Relaxed structures: RuCo6

Films of RuCo6 with (100) faces were cut to different thicknesses. Each has the bulk's composition, and bare surfaces. Indices refer to the conventional cell of the ordered crystal (C2/m). On the cubic axes of the simpler crystal in which Co and Ru aren't told apart, (100) is of the type {310}. The in-plane lattice was held at the bulk's, and all atoms relaxed.

The (100) surface of RuCo6 (C2/m), 3.9 Å film, spin-polarized, relaxed in PBEsol:
7
Lattice="3.4936 0 0 0 5.5329 0 0 0 16.359" pbc="T T F"
Co 0 4.285 6.655
Co 1.747 2.775 7.178
Co 0 1.173 7.522
Ru 1.747 4.992 8.179
Co 0 3.279 8.837
Co 1.747 1.677 9.18
Co 0 0.167 9.704

The (100) surface of RuCo6 (C2/m), 7.8 Å film, spin-polarized, relaxed in PBEsol:
14
Lattice="3.4936 0 0 0 5.5329 0 0 0 20.2534" pbc="T T F"
Co 0 4.316 6.604
Co 1.747 2.741 7.16
Co 0 1.146 7.626
Ru 1.747 5.01 8.113
Co 0 3.294 8.769
Co 1.747 1.697 9.294
Co 0 0.019 9.869
Co 1.747 3.892 10.384
Co 0 2.215 10.959
Co 1.747 0.617 11.484
Ru 0 4.434 12.14
Co 1.747 2.765 12.628
Co 0 1.171 13.094
Co 1.747 5.128 13.649

The (100) surface of RuCo6 (C2/m), 11.7 Å film, spin-polarized, relaxed in PBEsol:
21
Lattice="3.4936 0 0 0 5.5329 0 0 0 24.1479" pbc="T T F"
Co 0 4.321 6.611
Co 1.747 2.74 7.171
Co 0 1.144 7.623
Ru 1.747 5.009 8.122
Co 0 3.288 8.772
Co 1.747 1.698 9.315
Co 0 0.037 9.855
Co 1.747 3.9 10.382
Co 0 2.216 10.962
Co 1.747 0.615 11.51
Ru 0 4.452 12.074
Co 1.747 2.756 12.638
Co 0 1.155 13.185
Co 1.747 5.004 13.765
Co 0 3.334 14.293
Co 1.747 1.673 14.833
Co 0 0.083 15.376
Ru 1.747 3.895 16.026
Co 0 2.227 16.524
Co 1.747 0.632 16.977
Co 0 4.583 17.536
